Relaxed structures: TaS2

Biaxial strain was applied to TaS2 in the (0001) plane. Positive strain is tensile. The atoms and the rest of the lattice relaxed, so that the only stress is the imposed one.

TaS2 (R3m), -1.5% biaxial strain in the (0001) plane, relaxed in r2SCAN+D3(BJ) (VASP):
{"group": "R3m", "cell": {"a": 3.291, "c": 35.896}, "sites": [["S", "3a", 0, 0, 0.2903], ["S", "3a", 0, 0, 0.4559], ["S", "3a", 0, 0, 0.5427], ["S", "3a", 0, 0, 0.7098], ["Ta", "3a", 0, 0, 0], ["Ta", "3a", 0, 0, 0.1659]]}

TaS2 (R3m), -1.5% biaxial strain in the (0001) plane, relaxed in rev-vdW-DF2 (VASP):
{"group": "R3m", "cell": {"a": 3.285, "c": 35.723}, "sites": [["S", "3a", 0, 0, 0.2895], ["S", "3a", 0, 0, 0.4551], ["S", "3a", 0, 0, 0.5434], ["S", "3a", 0, 0, 0.7107], ["Ta", "3a", 0, 0, 0.0001], ["Ta", "3a", 0, 0, 0.1658]]}

TaS2 (R3m), -3% biaxial strain in the (0001) plane, relaxed in r2SCAN+D3(BJ) (VASP):
{"group": "R3m", "cell": {"a": 3.241, "c": 36.079}, "sites": [["S", "3a", 0, 0, 0.2899], ["S", "3a", 0, 0, 0.4557], ["S", "3a", 0, 0, 0.543], ["S", "3a", 0, 0, 0.7101], ["Ta", "3a", 0, 0, 0], ["Ta", "3a", 0, 0, 0.166]]}

TaS2 (R3m), -3% biaxial strain in the (0001) plane, relaxed in rev-vdW-DF2 (VASP):
{"group": "R3m", "cell": {"a": 3.235, "c": 35.917}, "sites": [["S", "3a", 0, 0, 0.289], ["S", "3a", 0, 0, 0.4563], ["S", "3a", 0, 0, 0.545], ["S", "3a", 0, 0, 0.711], ["Ta", "3a", 0, 0, 0.8341], ["Ta", "3a", 0, 0, 0]]}

TaS2 (R3m), -4.5% biaxial strain in the (0001) plane, relaxed in r2SCAN+D3(BJ) (VASP):
{"group": "R3m", "cell": {"a": 3.191, "c": 36.265}, "sites": [["S", "3a", 0, 0, 0.2895], ["S", "3a", 0, 0, 0.4555], ["S", "3a", 0, 0, 0.5433], ["S", "3a", 0, 0, 0.7105], ["Ta", "3a", 0, 0, 0], ["Ta", "3a", 0, 0, 0.166]]}

TaS2 (R3m), -4.5% biaxial strain in the (0001) plane, relaxed in rev-vdW-DF2 (VASP):
{"group": "R3m", "cell": {"a": 3.185, "c": 36.16}, "sites": [["S", "3a", 0, 0, 0.2886], ["S", "3a", 0, 0, 0.4561], ["S", "3a", 0, 0, 0.5454], ["S", "3a", 0, 0, 0.7112], ["Ta", "3a", 0, 0, 0.8342], ["Ta", "3a", 0, 0, 0.9999]]}

TaS2 (R3m), -4.5% biaxial strain in the (0001) plane, other dimensions held, relaxed in r2SCAN+D3(BJ) (VASP):
{"group": "R3m", "cell": {"a": 3.191, "c": 35.714}, "sites": [["S", "3a", 0, 0, 0.289], ["S", "3a", 0, 0, 0.4548], ["S", "3a", 0, 0, 0.5438], ["S", "3a", 0, 0, 0.7111], ["Ta", "3a", 0, 0, 0.0001], ["Ta", "3a", 0, 0, 0.1659]]}

TaS2 (R3m), -4.5% biaxial strain in the (0001) plane, other dimensions held, relaxed in rev-vdW-DF2 (VASP):
{"group": "R3m", "cell": {"a": 3.185, "c": 35.53}, "sites": [["S", "3a", 0, 0, 0.2878], ["S", "3a", 0, 0, 0.4555], ["S", "3a", 0, 0, 0.5461], ["S", "3a", 0, 0, 0.7119], ["Ta", "3a", 0, 0, 0.8342], ["Ta", "3a", 0, 0, 0.9998]]}
